Crystal record: MnZn3P2O9 (C2/m)

The starting structure is that of CuZn3P2O9 (C2/m), with Cu replaced by Mn.

VASP relaxed the atoms and the lattice in PBE+U, with PBE PAW potentials (O, P, Mn_pv, Zn), a 520 eV cutoff, Gaussian smearing of 0.05 eV, U = 3.9 eV on Mn d and 4×4×3 k-points along the computed cell's own vectors. r2SCAN was run once at that geometry, with no U, from the same starting spins. The spins are collinear and spin–orbit coupling is left out, so no moment has an orbital part. An atom's moment is the part within a sphere round it, so the atoms' moments needn't add up to the cell's. In a test, such moments on V to Ni lay typically 0.2 to 0.4 μB from measured ordered moments. In a test, a search of spin orders like the one below ended with antiparallel spins for three in four known antiferromagnets, and with parallel ones for seven in eight ferromagnets.

Computing times, on virtual CPUs of a shared server
Method | k-points | Work | Runs | Total CPU time
PBE+U (VASP) | 4×4×3 | 1 cell of 30 atoms, relaxed | 5 | 3.4 h
r2SCAN (VASP) | 4×4×3 | 1 cell of 30 atoms, fixed geometry | 1 | 81 min
A total includes any relaxation, mostly from another method's geometry, and further runs for band edges, spin states, other properties or references, whose cells and meshes can differ.

The PBE+U formation energy is against the pure elements, each relaxed by the same method but with no U on Mn. It includes the fitted corrections of Wang et al. (2021) that the Materials Project uses: −0.687 eV for each O and −1.668 eV for each Mn. In a test on known compounds, such values lay typically 0.05 eV per atom from measured enthalpies, and over 0.18 in one case of ten. It doesn't show whether the crystal is stable against other compounds.

The crystal is monoclinic (C2/m). Its 30-atom cell in POSCAR format:
MnZn3P2O9
1.0
5.1204 -4.1519 -0.0173
5.1204 4.1519 -0.0173
-5.1098 0 8.3858
O P Mn Zn
18 4 2 6
Direct
0.1746 0.8254 0
0.8254 0.1746 0
0.7217 0.7217 0.6567
0.2783 0.2783 0.3433
0.7539 0.4473 0.4011
0.4473 0.7539 0.4011
0.2461 0.5527 0.5989
0.5527 0.2461 0.5989
0.8516 0.8516 0.4933
0.1484 0.1484 0.5067
0.6202 0.6202 0.1604
0.3798 0.3798 0.8396
0.0109 0.7009 0.2139
0.7009 0.0109 0.2139
0.9891 0.2991 0.7861
0.2991 0.9891 0.7861
0.6897 0.6897 0.952
0.3103 0.3103 0.048
0.6982 0.6982 0.489
0.3018 0.3018 0.511
0.7606 0.7606 0.1422
0.2394 0.2394 0.8578
0.194 0.806 0.5
0.806 0.194 0.5
0.2934 0.6817 0.1623
0.6817 0.2934 0.1623
0.7066 0.3183 0.8377
0.3183 0.7066 0.8377
0.1561 0.1561 0.1172
0.8439 0.8439 0.8828

Spin moments in μB, in the same order of atoms:
PBE+U: 0.00 0.00 0.00 0.00 −0.01 0.01 0.01 −0.01 0.00 0.00 0.00 0.00 0.01 −0.01 −0.01 0.01 0.00 0.00 0.00 0.00 0.00 0.00 4.66 −4.66 0.00 0.00 0.00 0.00 0.00 0.00
r2SCAN: 0.00 0.00 0.00 0.00 −0.02 0.02 0.02 −0.02 0.00 0.00 0.00 0.00 0.02 −0.02 −0.02 0.02 0.00 0.00 0.00 0.00 0.00 0.00 4.60 −4.60 0.00 0.00 0.00 0.00 0.00 0.00

Property | Method and value
Net spin moment of the 30-atom cell | PBE+U gives 0.00 μB, r2SCAN gives 0.00 μB
Formation energy | PBE+U gives −2.332 eV/atom
Volume | PBE+U gives 11.86 Å³ per atom

In PBE+U the state given has antiparallel spins that cancel, and a gap at the computed k-points. Its spins started with sizes of 5 μB on Mn. The crystal was first relaxed from a start with parallel spins, and one other pattern of signs was then tried at that geometry. That lay 4 meV per atom of Mn below the first state, so it was relaxed in its turn and is the one given. The first had parallel spins, with a net moment of 10.00 μB for this cell. So small a difference leaves the true order open. The relaxation kept the symmetry of the atoms and their starting spins. Any distortions of under 0.02 Å were then averaged out.